Relaxed structures: Mg2MnI6

In Mg2MnI6, a fraction x of the I atoms was replaced by Br. Every composition used one cell of 9 atoms with 6 of these sites, and the atoms and the lattice relaxed.

Mg2MnI6 (P-31m), spin-polarized, relaxed in rVV10 (our DFT code):
{"group": "P-31m", "cell": {"a": 7.239, "c": 6.792}, "sites": [["I", "6k", 0, 0.3312, 0.2478], ["Mg", "2c", "1/3", "2/3", 0], ["Mn", "1a", 0, 0, 0]]}

Mg2MnI6 (P-31m), spin-polarized, relaxed in SCAN+rVV10 (VASP):
{"group": "P-31m", "cell": {"a": 7.181, "c": 6.869}, "sites": [["I", "6k", 0, 0.3323, 0.2417], ["Mg", "2c", "1/3", "2/3", 0], ["Mn", "1a", 0, 0, 0]]}

Mg2MnI4Br2 (C2/m), spin-polarized, relaxed in rVV10 (our DFT code):
{"group": "C2/m", "cell": {"a": 7.073, "b": 12.225, "c": 6.69, "beta": 91.62}, "sites": [["Br", "4i", 0.1709, 0.5, 0.2223], ["I", "8j", 0.1702, 0.1657, 0.2543], ["Mg", "4g", 0, 0.3417, 0], ["Mn", "2a", 0, 0, 0]]}

Mg2MnI4Br2 (C2/m), spin-polarized, relaxed in SCAN+rVV10 (VASP):
{"group": "C2/m", "cell": {"a": 7.007, "b": 12.094, "c": 6.782, "beta": 91.32}, "sites": [["Br", "4i", 0.1701, 0.5, 0.2144], ["I", "8j", 0.1698, 0.1666, 0.2486], ["Mg", "4g", 0, 0.3415, 0], ["Mn", "2a", 0, 0, 0]]}

Mg2MnI3Br3 (P1), spin-polarized, relaxed in rVV10 (our DFT code):
9
Lattice="6.9875 -0.0158 0.0705 -3.5076 6.039 -0.1067 0.0768 -0.0897 6.609" pbc="T T T"
Br 2.331 0.017 1.485
I 5.815 2.012 1.738
I 2.318 4.042 1.666
I 1.236 1.879 4.865
Br 1.236 5.922 5.029
Br 4.73 3.892 5.101
Mg 0.013 4.022 6.513
Mn -3.414 5.926 6.499
Mg 3.597 1.866 6.577

Mg2MnIBr5 (Cm), spin-polarized, relaxed in rVV10 (our DFT code):
{"group": "Cm", "cell": {"a": 6.785, "b": 11.794, "c": 6.371, "beta": 90.18}, "sites": [["Br", "2a", 0.1663, 0.5, 0.7605], ["Br", "4b", 0.1668, 0.1672, 0.7587], ["Br", "4b", 0.3327, 0.3326, 0.2337], ["I", "2a", 0.3322, 0, 0.2689], ["Mg", "4b", 0.0033, 0.3298, 0.9936], ["Mn", "2a", 0.496, 0.5, 0.9985]]}

Mg2MnIBr5 (Cm), spin-polarized, relaxed in SCAN+rVV10 (VASP):
{"group": "Cm", "cell": {"a": 6.708, "b": 11.66, "c": 6.454, "beta": 90.14}, "sites": [["Br", "2a", 0.1652, 0.5, 0.2332], ["Br", "4b", 0.1688, 0.1672, 0.2347], ["Br", "4b", 0.3316, 0.3323, 0.7736], ["I", "2a", 0.3319, 0, 0.7357], ["Mg", "4b", 0.0032, 0.33, 0.0059], ["Mn", "2a", 0.4957, 0.5, 0.0026]]}

Mg2MnBr6 (P-31m), spin-polarized, relaxed in rVV10 (our DFT code):
{"group": "P-31m", "cell": {"a": 6.706, "c": 6.208}, "sites": [["Br", "6k", 0, 0.3344, 0.2451], ["Mg", "2c", "1/3", "2/3", 0], ["Mn", "1a", 0, 0, 0]]}

Mg2MnBr6 (P-31m), spin-polarized, relaxed in SCAN+rVV10 (VASP):
{"group": "P-31m", "cell": {"a": 6.628, "c": 6.283}, "sites": [["Br", "6k", 0, 0.3351, 0.2389], ["Mg", "2c", "1/3", "2/3", 0], ["Mn", "1a", 0, 0, 0]]}
